WSeO6 (P4cc)

This crystal was modelled from WMoO6 (P4cc; itself made from WO3 by substitution) by replacing Mo by Se.

How was it computed?
We optimised the atoms and lattice with plane-wave PBEsol in VASP, keeping the symmetry. For comparison we relaxed it with the machine-learned potential PET-OMAD-S.

Computing times, on virtual CPUs of a shared server
Method | k-points | One run
PBEsol (VASP) | 6×6×4 | 2.9 min on 2 CPUs
PET-OMAD-S | n/a | under 1 s on 1 CPU
One run is the wall time to compute the 16-atom cell from scratch, at fixed geometry with those k-points, plus any analysis of its bands, orbitals and charges, which differs between methods.

A machine-learned potential finds that this structure, once disturbed, distorts and gains at least 36 meV per atom. Spin-orbit coupling is left out of the properties listed below, though the crystal holds W.

Where are the atoms?
The crystal is tetragonal (P4cc). Its primitive cell in POSCAR format:
WSeO6
1.0
-4.9855 0 0
0 -4.9855 0
0 0 8.0631
O Se W
12 2 2
Direct
0.2969 0.8168 0.751
0.8168 0.2969 0.251
0.2969 0.1832 0.251
0.1832 0.7031 0.251
0.8168 0.7031 0.751
0.7031 0.1832 0.751
0.1832 0.2969 0.751
0.7031 0.8168 0.251
0 0 0.003
0.5 0.5 0.5039
0 0 0.503
0.5 0.5 0.0039
0 0 0.2032
0 0 0.7032
0.5 0.5 0.286
0.5 0.5 0.786

W has 6 O at 1.76 to 2.27 Å; Se has 5 O at 1.61 to 1.78 Å.

What does the calculation predict?
Band gap (eV): PBEsol gives 0.08
Formation energy (eV/atom): PBEsol gives −1.180
Volume per atom (Å³): PBEsol gives 12.53, PET-OMAD-S gives 12.65

The PBEsol gap is so narrow that the bands may be crossed or inverted.

What is known of its stability?
At 0 K, PET-OMAD-S finds it unstable, with imaginary vibration at the zone centre (down to 90i cm⁻¹).